Relaxed structures: ZnO

In ZnO, one Zn atom in 27 was replaced by Ru, Sn or Pt. All runs used one cell of 54 atoms, in which the atoms and the lattice relaxed.

ZnO (Fm-3m), relaxed in r2SCAN+SOC:
{"group": "Fm-3m", "cell": {"a": 4.267}, "sites": [["O", "4b", 0, 0, 0.5], ["Zn", "4a", 0, 0, 0]]}

ZnO (Fm-3m), relaxed in HISS:
{"group": "Fm-3m", "cell": {"a": 4.25}, "sites": [["O", "4b", 0, 0, 0.5], ["Zn", "4a", 0, 0, 0]]}

Ru substituting for Zn in ZnO (Fm-3m), 1 in 27, relaxed in r2SCAN:
{"group": "Fm-3m", "cell": {"a": 12.815}, "sites": [["O", "4b", 0, 0, 0.5], ["O", "24e", 0, 0, 0.169], ["O", "32f", 0.1666, 0.1666, 0.1666], ["O", "48i", 0, 0.1665, 0.3335], ["Ru", "4a", 0, 0, 0], ["Zn", "24e", 0, 0, 0.3341], ["Zn", "32f", 0.1667, 0.1667, 0.3333], ["Zn", "48h", 0, 0.1668, 0.1668]]}

Ru substituting for Zn in ZnO (Fm-3m), 1 in 27, relaxed in PBEsol:
{"group": "Fm-3m", "cell": {"a": 12.806}, "sites": [["O", "4b", 0, 0, 0.5], ["O", "24e", 0, 0, 0.1674], ["O", "32f", 0.1666, 0.1666, 0.1666], ["O", "48i", 0, 0.1663, 0.3337], ["Ru", "4a", 0, 0, 0], ["Zn", "24e", 0, 0, 0.3342], ["Zn", "32f", 0.1667, 0.1667, 0.3333], ["Zn", "48h", 0, 0.1668, 0.1668]]}

Ru substituting for Zn in ZnO (Fm-3m), 1 in 27, relaxed in r2SCAN+SOC:
{"group": "Fm-3m", "cell": {"a": 12.815}, "sites": [["O", "4b", 0, 0, 0.5], ["O", "24e", 0, 0, 0.169], ["O", "32f", 0.1666, 0.1666, 0.1666], ["O", "48i", 0, 0.1665, 0.3335], ["Ru", "4a", 0, 0, 0], ["Zn", "24e", 0, 0, 0.3341], ["Zn", "32f", "1/6", "1/6", "1/3"], ["Zn", "48h", 0, 0.1668, 0.1668]]}

Ru substituting for Zn in ZnO (Fm-3m), 1 in 27, relaxed in HSE06:
{"group": "Fm-3m", "cell": {"a": 12.826}, "sites": [["O", "4b", 0, 0, 0.5], ["O", "24e", 0, 0, 0.1694], ["O", "32f", 0.1666, 0.1666, 0.1666], ["O", "48i", 0, 0.1666, 0.3334], ["Ru", "4a", 0, 0, 0], ["Zn", "24e", 0, 0, 0.3339], ["Zn", "32f", 0.1666, 0.1666, 0.3334], ["Zn", "48h", 0, 0.1665, 0.1665]]}

Sn substituting for Zn in ZnO (Fm-3m), 1 in 27, relaxed in r2SCAN:
{"group": "Fm-3m", "cell": {"a": 12.915}, "sites": [["O", "4b", 0, 0, 0.5], ["O", "24e", 0, 0, 0.1763], ["O", "32f", 0.1666, 0.1666, 0.1666], ["O", "48i", 0, 0.167, 0.333], ["Sn", "4a", 0, 0, 0], ["Zn", "24e", 0, 0, 0.3351], ["Zn", "32f", 0.1667, 0.1667, 0.3333], ["Zn", "48h", 0, 0.1695, 0.1695]]}

Sn substituting for Zn in ZnO (Fm-3m), 1 in 27, relaxed in PBEsol:
{"group": "Fm-3m", "cell": {"a": 12.904}, "sites": [["O", "4b", 0, 0, 0.5], ["O", "24e", 0, 0, 0.1749], ["O", "32f", 0.1665, 0.1665, 0.1665], ["O", "48i", 0, 0.1669, 0.3331], ["Sn", "4a", 0, 0, 0], ["Zn", "24e", 0, 0, 0.3351], ["Zn", "32f", 0.1667, 0.1667, 0.3333], ["Zn", "48h", 0, 0.1696, 0.1696]]}

Sn substituting for Zn in ZnO (Fm-3m), 1 in 27, relaxed in r2SCAN+SOC:
{"group": "Fm-3m", "cell": {"a": 12.912}, "sites": [["O", "4b", 0, 0, 0.5], ["O", "24e", 0, 0, 0.1764], ["O", "32f", 0.1665, 0.1665, 0.1665], ["O", "48i", 0, 0.167, 0.333], ["Sn", "4a", 0, 0, 0], ["Zn", "24e", 0, 0, 0.335], ["Zn", "32f", 0.1667, 0.1667, 0.3333], ["Zn", "48h", 0, 0.1695, 0.1695]]}

Sn substituting for Zn in ZnO (Fm-3m), 1 in 27, relaxed in HSE06:
{"group": "Fm-3m", "cell": {"a": 12.935}, "sites": [["O", "4b", 0, 0, 0.5], ["O", "24e", 0, 0, 0.1771], ["O", "32f", 0.1666, 0.1666, 0.1666], ["O", "48i", 0, 0.1671, 0.3329], ["Sn", "4a", 0, 0, 0], ["Zn", "24e", 0, 0, 0.3349], ["Zn", "32f", 0.1666, 0.1666, 0.3334], ["Zn", "48h", 0, 0.1693, 0.1693]]}

Sn substituting for Zn in ZnO (Fm-3m), 1 in 27, relaxed in HISS:
{"group": "Fm-3m", "cell": {"a": 12.866}, "sites": [["O", "4b", 0, 0, 0.5], ["O", "24e", 0, 0, 0.1788], ["O", "32f", 0.1666, 0.1666, 0.1666], ["O", "48i", 0, 0.1672, 0.3328], ["Sn", "4a", 0, 0, 0], ["Zn", "24e", 0, 0, 0.3352], ["Zn", "32f", 0.1665, 0.1665, 0.3335], ["Zn", "48h", 0, 0.1692, 0.1692]]}

Pt substituting for Zn in ZnO (Fm-3m), 1 in 27, relaxed in r2SCAN:
{"group": "I4/mmm", "cell": {"a": 8.987, "c": 13.188}, "sites": [["O", "2b", 0, 0, 0.5], ["O", "4e", 0, 0, 0.201], ["O", "8h", 0.1617, 0.1617, 0], ["O", "8j", 0, 0.3358, 0.5], ["O", "16m", 0.1733, 0.1733, 0.341], ["O", "16n", 0, 0.3319, 0.1679], ["Pt", "2a", 0, 0, 0], ["Zn", "4e", 0, 0, 0.3467], ["Zn", "8h", 0.1698, 0.1698, 0.5], ["Zn", "8i", 0, 0.3356, 0], ["Zn", "16m", 0.1625, 0.1625, 0.1709], ["Zn", "16n", 0, 0.333, 0.3335]]}

Pt substituting for Zn in ZnO (Fm-3m), 1 in 27, relaxed in PBEsol:
{"group": "I4/mmm", "cell": {"a": 8.992, "c": 13.143}, "sites": [["O", "2b", 0, 0, 0.5], ["O", "4e", 0, 0, 0.2012], ["O", "8h", 0.1608, 0.1608, 0], ["O", "8j", 0, 0.3357, 0.5], ["O", "16m", 0.1737, 0.1737, 0.3414], ["O", "16n", 0, 0.3319, 0.1679], ["Pt", "2a", 0, 0, 0], ["Zn", "4e", 0, 0, 0.3471], ["Zn", "8h", 0.1699, 0.1699, 0.5], ["Zn", "8i", 0, 0.3361, 0], ["Zn", "16m", 0.1624, 0.1624, 0.1705], ["Zn", "16n", 0, 0.3328, 0.3332]]}

Pt substituting for Zn in ZnO (Fm-3m), 1 in 27, relaxed in r2SCAN+SOC:
{"group": "I4/mmm", "cell": {"a": 8.988, "c": 13.188}, "sites": [["O", "2b", 0, 0, 0.5], ["O", "4e", 0, 0, 0.201], ["O", "8h", 0.1618, 0.1618, 0], ["O", "8j", 0, 0.3358, 0.5], ["O", "16m", 0.1733, 0.1733, 0.341], ["O", "16n", 0, 0.3319, 0.1679], ["Pt", "2a", 0, 0, 0], ["Zn", "4e", 0, 0, 0.3467], ["Zn", "8h", 0.1699, 0.1699, 0.5], ["Zn", "8i", 0, 0.3358, 0], ["Zn", "16m", 0.1625, 0.1625, 0.171], ["Zn", "16n", 0, 0.333, 0.3335]]}

Pt substituting for Zn in ZnO (Fm-3m), 1 in 27, relaxed in HSE06:
{"group": "I4/mmm", "cell": {"a": 8.993, "c": 13.232}, "sites": [["O", "2b", 0, 0, 0.5], ["O", "4e", 0, 0, 0.201], ["O", "8h", 0.1607, 0.1607, 0], ["O", "8j", 0, 0.336, 0.5], ["O", "16m", 0.1733, 0.1733, 0.3411], ["O", "16n", 0, 0.3319, 0.168], ["Pt", "2a", 0, 0, 0], ["Zn", "4e", 0, 0, 0.3464], ["Zn", "8h", 0.1699, 0.1699, 0.5], ["Zn", "8i", 0, 0.3354, 0], ["Zn", "16m", 0.1624, 0.1624, 0.1708], ["Zn", "16n", 0, 0.333, 0.3335]]}

Pt substituting for Zn in ZnO (Fm-3m), 1 in 27, relaxed in HISS:
{"group": "I4/mmm", "cell": {"a": 8.937, "c": 13.167}, "sites": [["O", "2b", 0, 0, 0.5], ["O", "4e", 0, 0, 0.2007], ["O", "8h", 0.1611, 0.1611, 0], ["O", "8j", 0, 0.3357, 0.5], ["O", "16m", 0.1731, 0.1731, 0.3407], ["O", "16n", 0, 0.332, 0.1679], ["Pt", "2a", 0, 0, 0], ["Zn", "4e", 0, 0, 0.3462], ["Zn", "8h", 0.17, 0.17, 0.5], ["Zn", "8i", 0, 0.3354, 0], ["Zn", "16m", 0.1626, 0.1626, 0.1712], ["Zn", "16n", 0, 0.333, 0.3336]]}
